Relaxed structures: Ga3AlN2P2

Shear strain was applied to Ga3AlN2P2 between [010] and [100]. The strain is the decrease of the right angle between them, in hundredths of a radian. Indices refer to the conventional cell of the ordered crystal (Cm). On the hexagonal axes of the simpler crystal in which Al and Ga aren't told apart, [010] is of the type <11-20>. Only the atoms relaxed in the strained cells.

Ga3AlN2P2 (Cm), relaxed in WC (SIESTA):
{"group": "Cm", "cell": {"a": 11.885, "b": 3.528, "c": 6.109, "beta": 99.9}, "sites": [["Al", "2a", 0.2738, 0.5, 0.2567], ["Ga", "2a", 0.2675, 0, 0.7572], ["Ga", "2a", 0.4839, 0.5, 0.9935], ["Ga", "2a", 0.4839, 0, 0.4957], ["N", "2a", 0.4351, 0.5, 0.3118], ["N", "2a", 0.4361, 0, 0.8119], ["P", "2a", 0.1847, 0.5, 0.5574], ["P", "2a", 0.185, 0, 0.0659]]}

Ga3AlN2P2 (Cm), +0.75% shear strain between [010] and [100], relaxed in PBEsol (VASP):
8
Lattice="-1.7303 5.9035 0.0005 1.7746 5.9167 0.0005 -0.0039 -1.0423 -5.9811" pbc="T T T"
Ga 0.035 10.595 -5.942
N 0.013 4.306 -4.856
Ga 0.01 2.375 -4.527
P 0.033 7.509 -3.336
Ga 0.015 5.205 -2.965
N 0.038 10.73 -1.865
Al 0.035 8.881 -1.536
P 0.014 2.116 -0.388

Ga3AlN2P2 (Cm), +0.75% shear strain between [010] and [100], relaxed in WC (SIESTA):
8
Lattice="-1.742 5.936 0.0013 1.7866 5.9492 0.0013 -0.0039 -1.0488 -6.0181" pbc="T T T"
Ga 0.036 10.651 -5.976
N 0.014 4.332 -4.885
Ga 0.01 2.385 -4.556
P 0.033 7.554 -3.353
Ga 0.015 5.231 -2.982
N 0.038 10.787 -1.874
Al 0.035 8.928 -1.543
P 0.014 2.129 -0.396

Ga3AlN2P2 (Cm), +1.5% shear strain between [010] and [100], relaxed in PBEsol (VASP):
8
Lattice="-1.7081 5.897 0.0005 1.7968 5.9233 0.0005 -0.0078 -1.0423 -5.9811" pbc="T T T"
Ga 0.071 10.595 -5.942
N 0.027 4.306 -4.855
Ga 0.021 2.375 -4.527
P 0.066 7.509 -3.336
Ga 0.03 5.205 -2.966
N 0.076 10.73 -1.865
Al 0.07 8.881 -1.536
P 0.028 2.115 -0.388

Ga3AlN2P2 (Cm), +1.5% shear strain between [010] and [100], relaxed in WC (SIESTA):
8
Lattice="-1.7196 5.9294 0.0013 1.8089 5.9558 0.0013 -0.0079 -1.0488 -6.0181" pbc="T T T"
Ga 0.072 10.651 -5.976
N 0.027 4.332 -4.885
Ga 0.019 2.385 -4.556
P 0.065 7.554 -3.353
Ga 0.032 5.231 -2.982
N 0.077 10.787 -1.874
Al 0.07 8.928 -1.543
P 0.028 2.129 -0.396

Ga3AlN2P2 (Cm), +2.25% shear strain between [010] and [100], relaxed in PBEsol (VASP):
8
Lattice="-1.6859 5.8904 0.0005 1.8189 5.9298 0.0005 -0.0117 -1.0423 -5.9811" pbc="T T T"
Ga 0.106 10.595 -5.942
N 0.04 4.306 -4.855
Ga 0.031 2.375 -4.527
P 0.099 7.509 -3.336
Ga 0.046 5.205 -2.966
N 0.114 10.73 -1.865
Al 0.105 8.881 -1.536
P 0.042 2.115 -0.388

Ga3AlN2P2 (Cm), +2.25% shear strain between [010] and [100], relaxed in WC (SIESTA):
8
Lattice="-1.6973 5.9228 0.0013 1.8312 5.9624 0.0013 -0.0118 -1.0488 -6.0181" pbc="T T T"
Ga 0.108 10.651 -5.976
N 0.041 4.332 -4.885
Ga 0.029 2.385 -4.557
P 0.098 7.554 -3.353
Ga 0.047 5.231 -2.982
N 0.115 10.787 -1.873
Al 0.106 8.928 -1.543
P 0.042 2.129 -0.396
